Relaxed structures: CdAl2S4

In CdAl2S4, one Al atom in 10 (site 1 of 2) was replaced by Mg, Si or Ga. All runs used one cell of 35 atoms, in which the atoms and the lattice relaxed.

CdAl2S4 (I-4), relaxed in LDA (VASP):
{"group": "I-4", "cell": {"a": 5.448, "c": 10.094}, "sites": [["Al", "2b", 0, 0, 0.5], ["Al", "2c", 0, 0.5, 0.25], ["Cd", "2a", 0, 0, 0], ["S", "8g", 0.229, 0.2315, 0.6374]]}

Mg substituting for Al (site 1 of 2) in CdAl2S4 (I-4), 1 in 10, spin-polarized, relaxed in LDA (VASP):
{"group": "I-4", "cell": {"a": 12.115, "c": 10.224}, "sites": [["Al", "2a", 0, 0, 0], ["Al", "8g", 0.0971, 0.704, 0.5051], ["Al", "8g", 0.102, 0.1969, 0.7507], ["Cd", "2b", 0, 0, 0.5], ["Cd", "8g", 0.1005, 0.6982, 0.9931], ["Mg", "2c", 0, 0.5, 0.25], ["S", "8g", 0.0423, 0.335, 0.372], ["S", "8g", 0.0437, 0.8583, 0.1331], ["S", "8g", 0.0562, 0.8433, 0.6442], ["S", "8g", 0.0642, 0.3538, 0.86], ["S", "8g", 0.2346, 0.7433, 0.3628]]}

Si substituting for Al (site 1 of 2) in CdAl2S4 (I-4), 1 in 10, relaxed in LDA (VASP):
{"group": "I-4", "cell": {"a": 12.429, "c": 9.789}, "sites": [["Al", "2a", 0, 0, 0], ["Al", "8g", 0.0993, 0.7976, 0.251], ["Al", "8g", 0.1048, 0.303, 0.5029], ["Cd", "2b", 0, 0, 0.5], ["Cd", "8g", 0.099, 0.296, 0.9963], ["S", "8g", 0.0351, 0.646, 0.6431], ["S", "8g", 0.0468, 0.135, 0.8577], ["S", "8g", 0.0512, 0.1662, 0.3695], ["S", "8g", 0.06, 0.6456, 0.1367], ["S", "8g", 0.241, 0.2542, 0.6401], ["Si", "2d", 0, 0.5, 0.75]]}

Ga substituting for Al (site 1 of 2) in CdAl2S4 (I-4), 1 in 10, relaxed in LDA (VASP):
{"group": "I-4", "cell": {"a": 12.179, "c": 10.102}, "sites": [["Al", "2a", 0, 0, 0], ["Al", "8g", 0.0998, 0.6998, 0.5002], ["Al", "8g", 0.1003, 0.1998, 0.7501], ["Cd", "2b", 0, 0, 0.5], ["Cd", "8g", 0.1001, 0.7003, 0.9991], ["Ga", "2c", 0, 0.5, 0.25], ["S", "8g", 0.0394, 0.3442, 0.3633], ["S", "8g", 0.0451, 0.8615, 0.1372], ["S", "8g", 0.0545, 0.8384, 0.6373], ["S", "8g", 0.0616, 0.3546, 0.8623], ["S", "8g", 0.238, 0.7448, 0.3623]]}
